Trigonal Cs2Mn3SnF12 from first principles

The starting structure is that of Cs2Cu3SnF12 (R-3m), with Cu replaced by Mn.

Method
VASP relaxed the atoms and the lattice in PBE+U, with PBE PAW potentials (F, Mn_pv, Sn_d, Cs_sv), a 520 eV cutoff, Gaussian smearing of 0.05 eV, U = 3.9 eV on Mn d and 4×4×4 k-points along the computed cell's own vectors. r2SCAN was run once at that geometry, with no U, from the same starting spins. The spins are collinear and spin–orbit coupling is left out, so no moment has an orbital part. An atom's moment is the part within a sphere round it, so the atoms' moments needn't add up to the cell's. In a test, such moments on V to Ni lay typically 0.2 to 0.4 μB from measured ordered moments. In a test, a search of spin orders like the one below ended with antiparallel spins for three in four known antiferromagnets, and with parallel ones for seven in eight ferromagnets.

Computing times, on virtual CPUs of a shared server
Method | k-points | Work | Runs | Total CPU time
PBE+U (VASP) | 4×4×4 | 1 cell of 18 atoms, relaxed | 5 | 3.3 h
r2SCAN (VASP) | 4×4×4 | 1 cell of 18 atoms, fixed geometry | 1 | 2.1 h
A total includes any relaxation, mostly from another method's geometry, and further runs for band edges, spin states, other properties or references, whose cells and meshes can differ.

The PBE+U formation energy is against the pure elements, each relaxed by the same method but with no U on Mn. It includes the fitted corrections of Wang et al. (2021) that the Materials Project uses: −0.462 eV for each F and −1.668 eV for each Mn. In a test on known compounds, such values lay typically 0.05 eV per atom from measured enthalpies, and over 0.18 in one case of ten. It doesn't show whether the crystal is stable against other compounds.

Structure
The crystal is trigonal (R-3m). Its 18-atom cell in POSCAR format:
Cs2Mn3SnF12
1.0
3.8597 2.2284 6.638
-3.8597 2.2284 6.638
0 -4.4568 6.638
F Mn Sn Cs
12 3 1 2
Direct
0.5754 0.1778 0.1778
0.1778 0.1778 0.5754
0.1778 0.5754 0.1778
0.4246 0.8222 0.8222
0.8222 0.8222 0.4246
0.8222 0.4246 0.8222
0.1949 0.5679 0.5679
0.5679 0.5679 0.1949
0.5679 0.1949 0.5679
0.8051 0.4321 0.4321
0.4321 0.4321 0.8051
0.4321 0.8051 0.4321
0.5 0.5 0
0.5 0 0.5
0 0.5 0.5
0.5 0.5 0.5
0.1028 0.1028 0.1028
0.8972 0.8972 0.8972

Spin moments in μB, in the same order of atoms:
PBE+U: 0.04 0.00 0.00 0.04 0.00 0.00 −0.01 0.01 0.01 −0.01 0.01 0.01 4.67 4.67 −4.66 0.01 0.00 0.00
r2SCAN: 0.06 0.00 0.00 0.06 0.00 0.00 −0.01 0.01 0.01 −0.01 0.01 0.01 4.61 4.61 −4.60 0.01 0.00 0.00

Results
Net spin moment of the 18-atom cell: PBE+U gives 5.00 μB, r2SCAN gives 5.00 μB
Formation energy: PBE+U gives −2.988 eV/atom
Volume: PBE+U gives 19.03 Å³ per atom

In PBE+U the state given has antiparallel spins that don't cancel, and a gap at the computed k-points. Its spins started with sizes of 5 μB on Mn. The crystal was first relaxed from a start with parallel spins, and one other pattern of signs was then tried at that geometry. That lay 9 meV per atom of Mn below the first state, so it was relaxed in its turn and is the one given. The first had parallel spins, with a net moment of 15.00 μB for this cell. So small a difference leaves the true order open. The relaxation kept the symmetry of the atoms and their starting spins. Any distortions of under 0.02 Å were then averaged out.